Relaxed structures: RbGaGeBr6

In RbGaGeBr6, a fraction x of the Br atoms was replaced by Cl. Every composition used one cell of 9 atoms with 6 of these sites, and the atoms and the lattice relaxed.

RbGaGeBr6 (P312), relaxed in PBEsol (our DFT code):
{"group": "P312", "cell": {"a": 6.918, "c": 7.565}, "sites": [["Br", "6l", 0.0268, 0.3792, 0.6972], ["Ga", "1d", "1/3", "2/3", 0.5], ["Ge", "1f", "2/3", "1/3", 0.5], ["Rb", "1a", 0, 0, 0]]}

RbGaGeBr6 (P312), relaxed in LDA (VASP):
{"group": "P312", "cell": {"a": 6.825, "c": 7.254}, "sites": [["Br", "6l", 0.0269, 0.3788, 0.705], ["Ga", "1d", "1/3", "2/3", 0.5], ["Ge", "1f", "2/3", "1/3", 0.5], ["Rb", "1a", 0, 0, 0]]}

RbGaGeBr6 (P312), relaxed in SCAN+rVV10 (VASP):
{"group": "P312", "cell": {"a": 6.954, "c": 7.34}, "sites": [["Br", "6l", 0.0276, 0.382, 0.7044], ["Ga", "1d", "1/3", "2/3", 0.5], ["Ge", "1f", "2/3", "1/3", 0.5], ["Rb", "1a", 0, 0, 0]]}

RbGaGeBr5Cl (P1), relaxed in PBEsol (our DFT code):
9
Lattice="6.8433 -0.0584 -0.07 -3.4721 5.9885 0.1614 -0.0761 0.1583 7.4843" pbc="T T T"
Br 1.083 2.354 2.303
Br -2.112 3.938 2.336
Br 0.834 5.906 2.41
Ge 3.371 2.023 3.768
Ga -0.075 4.023 3.872
Cl -1.117 2.34 5.153
Br 1.975 3.882 5.343
Br -1.025 5.797 5.401
Rb -0.145 0.295 7.434

RbGaGeBr2Cl4 (C2), relaxed in LDA (VASP):
{"group": "C2", "cell": {"a": 6.854, "b": 10.87, "c": 6.989, "beta": 94.97}, "sites": [["Br", "4c", 0.2456, 0.1808, 0.7426], ["Cl", "4c", 0.1578, 0.5157, 0.6848], ["Cl", "4c", 0.184, 0.8171, 0.6859], ["Ga", "2b", 0, 0.6726, 0.5], ["Ge", "2b", 0, 0.3291, 0.5], ["Rb", "2a", 0, 0.9712, 0]]}

RbGaGeBr2Cl4 (C2), relaxed in r2SCAN (our DFT code):
{"group": "C2", "cell": {"a": 6.87, "b": 11.379, "c": 7.348, "beta": 94.41}, "sites": [["Br", "4c", 0.2283, 0.1798, 0.7232], ["Cl", "4c", 0.1535, 0.5205, 0.682], ["Cl", "4c", 0.178, 0.8131, 0.6801], ["Ga", "2b", 0, 0.6706, 0.5], ["Ge", "2b", 0, 0.3335, 0.5], ["Rb", "2a", 0, 0.9692, 0]]}

RbGaGeBr2Cl4 (C2), relaxed in SCAN+rVV10 (VASP):
{"group": "C2", "cell": {"a": 6.845, "b": 11.193, "c": 7.199, "beta": 94.68}, "sites": [["Br", "4c", 0.2322, 0.1797, 0.7319], ["Cl", "4c", 0.1561, 0.52, 0.6843], ["Cl", "4c", 0.1791, 0.8152, 0.6818], ["Ga", "2b", 0, 0.6707, 0.5], ["Ge", "2b", 0, 0.3306, 0.5], ["Rb", "2a", 0, 0.9686, 0]]}

RbGaGeBrCl5 (P1), relaxed in LDA (VASP):
9
Lattice="6.699 0.1284 0.0868 -3.2378 5.5329 -0.16 0.1016 -0.1562 6.6194" pbc="T T T"
Rb -0.068 0.117 0.314
Br -1.745 3.104 1.614
Cl 0.72 5.407 1.797
Cl 1.534 2.27 1.901
Ga 0.145 3.646 3.332
Ge 3.457 1.848 3.425
Cl -1.1 5.223 4.427
Cl -0.657 1.876 4.519
Cl 2.029 3.934 4.61

RbGaGeCl6 (P312), unstable to distortion according to a learned potential, relaxed in LDA (VASP):
{"group": "P312", "cell": {"a": 6.482, "c": 6.903}, "sites": [["Cl", "6l", 0.0323, 0.382, 0.7003], ["Ga", "1d", "1/3", "2/3", 0.5], ["Ge", "1f", "2/3", "1/3", 0.5], ["Rb", "1a", 0, 0, 0]]}

RbGaGeCl6 (P312), unstable to distortion according to a learned potential, relaxed in r2SCAN (our DFT code):
{"group": "P312", "cell": {"a": 6.621, "c": 7.224}, "sites": [["Cl", "6l", 0.0334, 0.3836, 0.6927], ["Ga", "1d", "1/3", "2/3", 0.5], ["Ge", "1f", "2/3", "1/3", 0.5], ["Rb", "1a", 0, 0, 0]]}

RbGaGeCl6 (P312), unstable to distortion according to a learned potential, relaxed in SCAN+rVV10 (VASP):
{"group": "P312", "cell": {"a": 6.592, "c": 7.042}, "sites": [["Cl", "6l", 0.0327, 0.3848, 0.6977], ["Ga", "1d", "1/3", "2/3", 0.5], ["Ge", "1f", "2/3", "1/3", 0.5], ["Rb", "1a", 0, 0, 0]]}
